Relaxed structures: CuGaO2

Biaxial strain was applied to CuGaO2 in the (0001) plane. Positive strain is tensile. The atoms and the rest of the lattice relaxed, so that the only stress is the imposed one.

CuGaO2 (P63/mmc), -1% biaxial strain in the (0001) plane, relaxed in PBE (VASP):
{"group": "P6_3/mmc", "cell": {"a": 2.991, "c": 11.615}, "sites": [["Cu", "2c", "1/3", "2/3", 0.25], ["Ga", "2a", 0, 0, 0], ["O", "4f", "1/3", "2/3", 0.0887]]}

CuGaO2 (P63/mmc), +1% biaxial strain in the (0001) plane, relaxed in PBE (VASP):
{"group": "P6_3/mmc", "cell": {"a": 3.052, "c": 11.521}, "sites": [["Cu", "2c", "1/3", "2/3", 0.25], ["Ga", "2a", 0, 0, 0], ["O", "4f", "1/3", "2/3", 0.0876]]}

CuGaO2 (P63/mmc), +2% biaxial strain in the (0001) plane, relaxed in PBE (VASP):
{"group": "P6_3/mmc", "cell": {"a": 3.082, "c": 11.473}, "sites": [["Cu", "2c", "1/3", "2/3", 0.25], ["Ga", "2a", 0, 0, 0], ["O", "4f", "1/3", "2/3", 0.0871]]}

CuGaO2 (P63/mmc), +2% biaxial strain in the (0001) plane, other dimensions held, relaxed in PBE (VASP):
{"group": "P6_3/mmc", "cell": {"a": 3.082, "c": 11.568}, "sites": [["Cu", "2c", "1/3", "2/3", 0.25], ["Ga", "2a", 0, 0, 0], ["O", "4f", "1/3", "2/3", 0.0873]]}
